Relaxed structures: Mo2SSe2Te

In Mo2SSe2Te, one Se atom in 8 (site 2 of 2) was replaced by As or Sb. All runs used one cell of 24 atoms, in which the atoms and the lattice relaxed.

Mo2SSe2Te (R3m), relaxed in optB88-vdW (CP2K):
{"group": "R3m", "cell": {"a": 3.389, "c": 39.715}, "sites": [["Mo", "3a", 0, 0, 0.1656], ["Mo", "3a", 0, 0, 0.6639], ["S", "3a", 0, 0, 0.7943], ["Se", "3a", 0, 0, 0.2888], ["Se", "3a", 0, 0, 0.8748], ["Te", "3a", 0, 0, 0.379]]}

As substituting for Se (site 2 of 2) in Mo2SSe2Te (R3m), 1 in 8, relaxed in r2SCAN+rVV10 (our DFT code):
{"group": "R3m", "cell": {"a": 6.675, "c": 38.751}, "sites": [["As", "3a", 0, 0, 0.7875], ["Mo", "3a", 0, 0, 0.162], ["Mo", "3a", 0, 0, 0.6671], ["Mo", "9b", 0.0001, 0.5001, 0.6672], ["Mo", "9b", 0.167, 0.334, 0.4954], ["S", "3a", 0, 0, 0.2954], ["S", "9b", 0.1668, 0.3337, 0.6287], ["Se", "3a", 0, 0, 0.3766], ["Se", "9b", 0.0014, 0.5007, 0.3767], ["Se", "9b", 0.1668, 0.3336, 0.1206], ["Te", "3a", 0, 0, 0.8776], ["Te", "9b", 0.0012, 0.5006, 0.8779]]}

As substituting for Se (site 2 of 2) in Mo2SSe2Te (R3m), 1 in 8, relaxed in rVV10 (our DFT code):
{"group": "R3m", "cell": {"a": 6.781, "c": 38.813}, "sites": [["As", "3a", 0, 0, 0.7129], ["Mo", "3a", 0, 0, 0.3376], ["Mo", "3a", 0, 0, 0.8335], ["Mo", "9b", 0.001, 0.5005, 0.3376], ["Mo", "9b", 0.1667, 0.3334, 0.1667], ["S", "3a", 0, 0, 0.2055], ["S", "9b", 0.0004, 0.5002, 0.2055], ["Se", "3a", 0, 0, 0.1232], ["Se", "9b", 0.0003, 0.5001, 0.713], ["Se", "9b", 0.1674, 0.3348, 0.4565], ["Te", "3a", 0, 0, 0.6213], ["Te", "9b", 0.1672, 0.3344, 0.9543]]}

As substituting for Se (site 2 of 2) in Mo2SSe2Te (R3m), 1 in 8, relaxed in optB88-vdW (CP2K):
{"group": "R3m", "cell": {"a": 6.801, "c": 39.086}, "sites": [["As", "3a", 0, 0, 0.212], ["Mo", "3a", 0, 0, 0.3336], ["Mo", "3a", 0, 0, 0.8374], ["Mo", "9b", 0.0004, 0.5002, 0.8374], ["Mo", "9b", 0.1667, 0.3334, 0.6668], ["S", "3a", 0, 0, 0.7052], ["S", "9b", 0.0003, 0.5002, 0.7053], ["Se", "3a", 0, 0, 0.6238], ["Se", "9b", 0.0003, 0.5002, 0.2125], ["Se", "9b", 0.1673, 0.3347, 0.957], ["Te", "3a", 0, 0, 0.1216], ["Te", "9b", 0.1673, 0.3346, 0.4547]]}

Sb substituting for Se (site 2 of 2) in Mo2SSe2Te (R3m), 1 in 8, relaxed in r2SCAN+rVV10 (our DFT code):
{"group": "R3m", "cell": {"a": 6.654, "c": 39.922}, "sites": [["Mo", "3a", 0, 0, 0.1654], ["Mo", "3a", 0, 0, 0.6646], ["Mo", "9b", 0.1668, 0.3336, 0.4984], ["Mo", "9b", 0.1673, 0.3346, 0.9987], ["S", "3a", 0, 0, 0.7944], ["S", "9b", 0.0005, 0.5002, 0.7944], ["Sb", "3a", 0, 0, 0.2825], ["Se", "3a", 0, 0, 0.8737], ["Se", "9b", 0.0016, 0.5008, 0.2908], ["Se", "9b", 0.1674, 0.3348, 0.2068], ["Te", "3a", 0, 0, 0.379], ["Te", "9b", 0.0004, 0.5002, 0.3794]]}

Sb substituting for Se (site 2 of 2) in Mo2SSe2Te (R3m), 1 in 8, relaxed in rVV10 (our DFT code):
{"group": "R3m", "cell": {"a": 6.762, "c": 39.858}, "sites": [["Mo", "3a", 0, 0, 0.1645], ["Mo", "3a", 0, 0, 0.6653], ["Mo", "9b", 0.1668, 0.3337, 0.9983], ["Mo", "9b", 0.167, 0.3341, 0.4986], ["S", "3a", 0, 0, 0.2939], ["S", "9b", 0.0004, 0.5002, 0.2939], ["Sb", "3a", 0, 0, 0.7818], ["Se", "3a", 0, 0, 0.3745], ["Se", "9b", 0.0013, 0.5006, 0.7899], ["Se", "9b", 0.1674, 0.3347, 0.7076], ["Te", "3a", 0, 0, 0.8797], ["Te", "9b", 0.0005, 0.5003, 0.8802]]}

Sb substituting for Se (site 2 of 2) in Mo2SSe2Te (R3m), 1 in 8, relaxed in optB88-vdW (CP2K):
{"group": "R3m", "cell": {"a": 6.778, "c": 40.328}, "sites": [["Mo", "3a", 0, 0, 0.3349], ["Mo", "3a", 0, 0, 0.8351], ["Mo", "9b", 0.0003, 0.5002, 0.8354], ["Mo", "9b", 0.0016, 0.5008, 0.3343], ["S", "3a", 0, 0, 0.206], ["S", "9b", 0.1669, 0.3338, 0.5394], ["Sb", "3a", 0, 0, 0.7176], ["Se", "3a", 0, 0, 0.1266], ["Se", "9b", 0.0014, 0.5007, 0.1267], ["Se", "9b", 0.1672, 0.3345, 0.0423], ["Te", "3a", 0, 0, 0.6202], ["Te", "9b", 0.1669, 0.3338, 0.9533]]}
